Crystal record: Ta3NbAs6P2 (Cm)

This crystal was derived from Nb2As3P (C2/m; itself made from NbAs2 by substitution) by replacing 75% of the Nb by Ta in an ordered pattern.

Method
We optimised the atoms and lattice with plane-wave PBE in VASP, keeping the symmetry. For comparison we relaxed it with the machine-learned potential MACE-MPA-0.

Computing times, on virtual CPUs of a shared server
Method | k-points | One run
PBE (VASP) | 8×8×2 | not given
r2SCAN (GPAW) | 8×8×2 | 4.1 min on 8 CPUs
MACE-MPA-0 | n/a | under 1 s on 1 CPU
One run is the wall time to compute the 12-atom cell from scratch, at fixed geometry with those k-points, plus any analysis of its bands, orbitals and charges, which differs between methods.

The formation energy's elemental references include orthorhombic P.

Properties
Method | Formation energy (eV/atom) | Volume per atom (Å³) | Bulk modulus (GPa)
PBE | −0.521 | 17.83 | n/a
MACE-MPA-0 | −0.510 | 17.68 | 147

It has no band gap in PBE.

Stability
At 0 K, MACE-MPA-0 finds no imaginary vibration in a supercell of 48 atoms.

Structure
data_Ta3NbAs6P2
_symmetry_space_group_name_H-M 'Cm'
_symmetry_Int_Tables_number 8
_cell_length_a 9.3
_cell_length_b 3.379
_cell_length_c 13.727
_cell_angle_alpha 90
_cell_angle_beta 97.26
_cell_angle_gamma 90
loop_
_atom_site_label
_atom_site_fract_x
_atom_site_fract_y
_atom_site_fract_z
P1 0.8561 0 0.4491
P2 0.1442 0 0.5499
As1 0.3786 0 0.2387
As2 0.1247 0 0.266
As3 0.6492 0 0.0541
As4 0.8758 0 0.7338
As5 0.6211 0 0.7618
As6 0.3502 0 0.9464
Ta1 0.9416 0 0.0989
Ta2 0.5618 0 0.4067
Nb1 0.4388 0 0.593
Ta3 0.0578 0 0.9016